Relaxed structures: HfZr3WC5

A uniaxial stress strained HfZr3WC5 along [11-20]. Positive strain is tensile. The atoms and the rest of the lattice relaxed, so that the only stress is the imposed one.

HfZr3WC5 (R3m), -3% uniaxial strain along [11-20], relaxed in PBEsol (VASP):
{"group": "Cm", "cell": {"a": 5.639, "b": 3.142, "c": 13.486, "beta": 97.67}, "sites": [["C", "2a", 0.0005, 0, 0.001], ["C", "2a", 0.0982, 0.5, 0.7945], ["C", "2a", 0.1953, 0, 0.588], ["C", "2a", 0.3034, 0.5, 0.4085], ["C", "2a", 0.4028, 0, 0.208], ["Hf", "2a", 0.1024, 0, 0.3064], ["W", "2a", 0.499, 0, 0.4991], ["Zr", "2a", 0.2014, 0.5, 0.1033], ["Zr", "2a", 0.2995, 0, 0.8983], ["Zr", "2a", 0.3976, 0.5, 0.693]]}

HfZr3WC5 (R3m), -1.5% uniaxial strain along [11-20], relaxed in PBEsol (VASP):
{"group": "Cm", "cell": {"a": 5.625, "b": 3.191, "c": 13.436, "beta": 97.87}, "sites": [["C", "2a", 0.0004, 0, 0.001], ["C", "2a", 0.0982, 0.5, 0.7944], ["C", "2a", 0.1955, 0, 0.5878], ["C", "2a", 0.3032, 0.5, 0.4087], ["C", "2a", 0.4027, 0, 0.208], ["Hf", "2a", 0.1023, 0, 0.3066], ["W", "2a", 0.4993, 0, 0.4991], ["Zr", "2a", 0.2013, 0.5, 0.1034], ["Zr", "2a", 0.2994, 0, 0.8982], ["Zr", "2a", 0.3975, 0.5, 0.6928]]}

HfZr3WC5 (R3m), +1.5% uniaxial strain along [11-20], relaxed in PBEsol (VASP):
{"group": "Cm", "cell": {"a": 5.596, "b": 3.288, "c": 13.335, "beta": 98.17}, "sites": [["C", "2a", 0.0974, 0.5, 0.7919], ["C", "2a", 0.1973, 0, 0.5908], ["C", "2a", 0.3038, 0.5, 0.4128], ["C", "2a", 0.4018, 0, 0.2056], ["C", "2a", 0.4997, 0.5, 0.999], ["Hf", "2a", 0.3978, 0.5, 0.6929], ["W", "2a", 0.4999, 0, 0.5009], ["Zr", "2a", 0.1025, 0, 0.3077], ["Zr", "2a", 0.2007, 0.5, 0.102], ["Zr", "2a", 0.299, 0, 0.8964]]}

HfZr3WC5 (R3m), +3% uniaxial strain along [11-20], relaxed in PBEsol (VASP):
{"group": "Cm", "cell": {"a": 5.581, "b": 3.337, "c": 13.289, "beta": 98.28}, "sites": [["C", "2a", 0.0975, 0.5, 0.7918], ["C", "2a", 0.1976, 0, 0.5906], ["C", "2a", 0.3035, 0.5, 0.4131], ["C", "2a", 0.4018, 0, 0.2057], ["C", "2a", 0.4998, 0.5, 0.999], ["Hf", "2a", 0.3978, 0.5, 0.6927], ["W", "2a", 0.4994, 0, 0.5008], ["Zr", "2a", 0.1026, 0, 0.3079], ["Zr", "2a", 0.2008, 0.5, 0.1021], ["Zr", "2a", 0.2992, 0, 0.8963]]}

HfZr3WC5 (R3m), +3% uniaxial strain along [11-20], other dimensions held, relaxed in PBEsol (VASP):
{"group": "Cm", "cell": {"a": 5.611, "b": 3.337, "c": 13.384, "beta": 98.03}, "sites": [["C", "2a", 0.0974, 0.5, 0.7917], ["C", "2a", 0.1975, 0, 0.5905], ["C", "2a", 0.3036, 0.5, 0.4132], ["C", "2a", 0.4019, 0, 0.2057], ["C", "2a", 0.4998, 0.5, 0.999], ["Hf", "2a", 0.3979, 0.5, 0.6927], ["W", "2a", 0.4993, 0, 0.5008], ["Zr", "2a", 0.1026, 0, 0.3079], ["Zr", "2a", 0.2008, 0.5, 0.1021], ["Zr", "2a", 0.2992, 0, 0.8963]]}
